Relaxed structures: RuCu4Al2

In RuCu4Al2, a fraction x of the Cu atoms was replaced by Pt. Every composition used one cell of 14 atoms with 8 of these sites, and the atoms and the lattice relaxed.

RuCu4Al2 (I4mm), relaxed in r2SCAN:
{"group": "I4mm", "cell": {"a": 2.68, "c": 25.053}, "sites": [["Al", "2a", 0, 0, 0.4337], ["Al", "2a", 0, 0, 0.8482], ["Cu", "2a", 0, 0, 0.0028], ["Cu", "2a", 0, 0, 0.1479], ["Cu", "2a", 0, 0, 0.2785], ["Cu", "2a", 0, 0, 0.7122], ["Ru", "2a", 0, 0, 0.5767]]}

Ru2Cu7PtAl4 (Amm2), relaxed in PBEsol:
{"group": "Amm2", "cell": {"a": 3.816, "b": 3.815, "c": 24.973}, "sites": [["Al", "2a", 0, 0, 0.4318], ["Al", "2a", 0, 0, 0.8442], ["Al", "2b", 0.5, 0, 0.3473], ["Al", "2b", 0.5, 0, 0.9318], ["Cu", "2a", 0, 0, 0.1501], ["Cu", "2a", 0, 0, 0.2774], ["Cu", "2a", 0, 0, 0.7127], ["Cu", "2b", 0.5, 0, 0.2125], ["Cu", "2b", 0.5, 0, 0.5068], ["Cu", "2b", 0.5, 0, 0.6495], ["Cu", "2b", 0.5, 0, 0.7772], ["Pt", "2a", 0, 0, 0.9991], ["Ru", "2a", 0, 0, 0.58], ["Ru", "2b", 0.5, 0, 0.0797]]}

Ru2Cu3Pt5Al4 (Amm2), relaxed in PBEsol:
{"group": "Amm2", "cell": {"a": 3.886, "b": 3.885, "c": 25.836}, "sites": [["Al", "2a", 0, 0, 0.4316], ["Al", "2a", 0, 0, 0.8495], ["Al", "2b", 0.5, 0, 0.3496], ["Al", "2b", 0.5, 0, 0.9316], ["Cu", "2a", 0, 0, 0.1468], ["Cu", "2a", 0, 0, 0.7122], ["Cu", "2b", 0.5, 0, 0.2123], ["Pt", "2a", 0, 0, 0.0001], ["Pt", "2a", 0, 0, 0.2834], ["Pt", "2b", 0.5, 0, 0.5], ["Pt", "2b", 0.5, 0, 0.647], ["Pt", "2b", 0.5, 0, 0.783], ["Ru", "2a", 0, 0, 0.5765], ["Ru", "2b", 0.5, 0, 0.0766]]}

RuCuPt3Al2 (I4mm), relaxed in r2SCAN:
{"group": "I4mm", "cell": {"a": 2.776, "c": 26.054}, "sites": [["Al", "2a", 0, 0, 0.4314], ["Al", "2a", 0, 0, 0.8498], ["Cu", "2a", 0, 0, 0.7143], ["Pt", "2a", 0, 0, 0.1456], ["Pt", "2a", 0, 0, 0.2852], ["Pt", "2a", 0, 0, 0.9982], ["Ru", "2a", 0, 0, 0.5754]]}

RuCuPt3Al2 (I4mm), relaxed in PBEsol:
{"group": "I4mm", "cell": {"a": 2.765, "c": 25.985}, "sites": [["Al", "2a", 0, 0, 0.4316], ["Al", "2a", 0, 0, 0.8495], ["Cu", "2a", 0, 0, 0.714], ["Pt", "2a", 0, 0, 0.1456], ["Pt", "2a", 0, 0, 0.2843], ["Pt", "2a", 0, 0, 0.9993], ["Ru", "2a", 0, 0, 0.5755]]}

RuPt4Al2 (I4mm), relaxed in r2SCAN:
{"group": "I4mm", "cell": {"a": 2.775, "c": 27.024}, "sites": [["Al", "2a", 0, 0, 0.4329], ["Al", "2a", 0, 0, 0.8539], ["Pt", "2a", 0, 0, 0.1388], ["Pt", "2a", 0, 0, 0.2916], ["Pt", "2a", 0, 0, 0.7133], ["Pt", "2a", 0, 0, 0.9973], ["Ru", "2a", 0, 0, 0.5722]]}

RuPt4Al2 (I4mm), relaxed in PBEsol:
{"group": "I4mm", "cell": {"a": 2.762, "c": 26.95}, "sites": [["Al", "2a", 0, 0, 0.4331], ["Al", "2a", 0, 0, 0.8536], ["Pt", "2a", 0, 0, 0.139], ["Pt", "2a", 0, 0, 0.2906], ["Pt", "2a", 0, 0, 0.7131], ["Pt", "2a", 0, 0, 0.9983], ["Ru", "2a", 0, 0, 0.5723]]}
